Relaxed structures: AuIn

In AuIn, every In atom was replaced by Al, Ag, Sn or Bi. Each began in the structure of AuIn, and the atoms and the lattice relaxed within its symmetry.

AuIn (P4/mmm), unstable to distortion according to a learned potential, relaxed in PBEsol (GPAW):
{"group": "P4/mmm", "cell": {"a": 3.26, "c": 3.749}, "sites": [["Au", "1a", 0, 0, 0], ["In", "1d", 0.5, 0.5, 0.5]]}

AuAl (Cmmm), unstable to distortion according to a learned potential, relaxed in PBEsol (GPAW):
{"group": "Cmmm", "cell": {"a": 4.488, "b": 5.19, "c": 2.846}, "sites": [["Al", "2c", 0, 0.5, 0.5], ["Au", "2a", 0, 0, 0]]}

AuAl (Cmmm), unstable to distortion according to a learned potential, relaxed in rSCAN (VASP):
{"group": "Cmmm", "cell": {"a": 4.455, "b": 5.353, "c": 2.83}, "sites": [["Al", "2c", 0, 0.5, 0.5], ["Au", "2a", 0, 0, 0]]}

AuAg (P4/mmm), relaxed in PBEsol (GPAW) (doubtful):
{"group": "P4/mmm", "cell": {"a": 2.889, "c": 4.052}, "sites": [["Ag", "1d", 0.5, 0.5, 0.5], ["Au", "1a", 0, 0, 0]]}

AuAg (P4/mmm), relaxed in rSCAN (VASP):
{"group": "P4/mmm", "cell": {"a": 2.92, "c": 4.073}, "sites": [["Ag", "1d", 0.5, 0.5, 0.5], ["Au", "1a", 0, 0, 0]]}

AuSn (P4/mmm), relaxed in PBEsol (GPAW):
{"group": "P4/mmm", "cell": {"a": 3.527, "c": 3.408}, "sites": [["Au", "1a", 0, 0, 0], ["Sn", "1d", 0.5, 0.5, 0.5]]}

AuSn (started in P4/mmm), relaxed in rSCAN (VASP):
{"group": "Cmmm", "cell": {"a": 5.032, "b": 5.035, "c": 3.429}, "sites": [["Au", "2a", 0, 0, 0], ["Sn", "2c", 0, 0.5, 0.5]]}

AuBi (P4/mmm), unstable to distortion according to a learned potential, relaxed in PBEsol (GPAW):
{"group": "P4/mmm", "cell": {"a": 3.452, "c": 3.865}, "sites": [["Au", "1a", 0, 0, 0], ["Bi", "1d", 0.5, 0.5, 0.5]]}

AuBi (P4/mmm), unstable to distortion according to a learned potential, relaxed in rSCAN (VASP):
{"group": "P4/mmm", "cell": {"a": 3.47, "c": 3.936}, "sites": [["Au", "1a", 0, 0, 0], ["Bi", "1d", 0.5, 0.5, 0.5]]}

AuBi (Cmmm), held on the lattice of AuIn, relaxed in PBEsol (GPAW):
{"group": "Cmmm", "cell": {"a": 4.608, "b": 4.611, "c": 3.749}, "sites": [["Au", "2a", 0, 0, 0], ["Bi", "2c", 0, 0.5, 0.5]]}
